Relaxed structures: MgZn3S4

One point defect at a time was put into MgZn3S4: S vacancy (site 1 of 4); Cu interstitial. The perfect cell has 32 atoms. Its lattice was held, and the atoms relaxed.

MgZn3S4 (P3m1), relaxed in PBE (VASP):
{"group": "P3m1", "cell": {"a": 3.892, "c": 12.754}, "sites": [["Mg", "1a", 0, 0, 0.75], ["S", "1a", 0, 0, 0.9439], ["S", "1b", "1/3", "2/3", 0.1897], ["S", "1b", "1/3", "2/3", 0.6805], ["S", "1c", "2/3", "1/3", 0.4354], ["Zn", "1b", "1/3", "2/3", 0.0049], ["Zn", "1b", "1/3", "2/3", 0.4956], ["Zn", "1c", "2/3", "1/3", 0.2501]]}

A neutral S vacancy (site 1 of 4) in MgZn3S4 (P3m1), 32-atom cell, relaxed in PBE (VASP):
31
Lattice="7.7831 0 0 -3.8915 6.7403 0 0 0 12.7539" pbc="T T T"
Zn 3.781 2.391 0.061
Zn -1.416 5.318 0.207
S 0.003 2.177 2.293
S 1.974 5.636 2.349
S 3.899 2.243 2.419
S -1.913 5.584 2.432
Zn 1.94 1.131 3.154
Zn 5.867 1.114 3.194
Zn 0.066 4.43 3.151
Zn 3.868 4.483 3.17
S 1.934 1.129 5.536
S 3.88 4.515 5.544
S 5.835 1.145 5.556
S -0.005 4.496 5.551
Zn 3.877 2.263 6.305
Zn -1.968 5.635 6.342
Zn 1.94 5.642 6.324
Zn 0.002 2.248 6.352
S 0.002 2.285 8.726
S 3.865 2.283 8.658
S -2.06 5.687 8.742
S 1.91 5.679 8.694
Mg 5.809 3.41 9.549
Mg 3.828 0.039 9.552
Mg 1.958 3.437 9.618
Mg 7.672 0.079 9.726
S 3.895 0.103 12.021
S 5.853 3.3 12.015
S 1.965 3.58 12.036
Zn -0.415 1.478 12.692
Zn 2.209 5.869 12.658

A neutral Cu interstitial in MgZn3S4 (P3m1), 32-atom cell, relaxed in PBE (VASP):
{"group": "P3m1", "cell": {"a": 7.783, "c": 12.754}, "sites": [["Cu", "1b", "1/3", "2/3", 0.6203], ["Mg", "1a", 0, 0, 0.759], ["Mg", "3d", 0.5032, 0.0063, 0.7608], ["S", "1a", 0, 0, 0.949], ["S", "1b", "1/3", "2/3", 0.4343], ["S", "1c", "2/3", "1/3", 0.1947], ["S", "1c", "2/3", "1/3", 0.6852], ["S", "3d", 0.1654, 0.3307, 0.1939], ["S", "3d", 0.1673, 0.3346, 0.6849], ["S", "3d", 0.3357, 0.1679, 0.439], ["S", "3d", 0.5, 0, 0.951], ["Zn", "1b", "1/3", "2/3", 0.2436], ["Zn", "1c", "2/3", "1/3", 0.0106], ["Zn", "1c", "2/3", "1/3", 0.4998], ["Zn", "3d", 0.1637, 0.3273, 0.4926], ["Zn", "3d", 0.166, 0.3321, 0.0096], ["Zn", "3d", 0.3344, 0.1672, 0.2527]]}
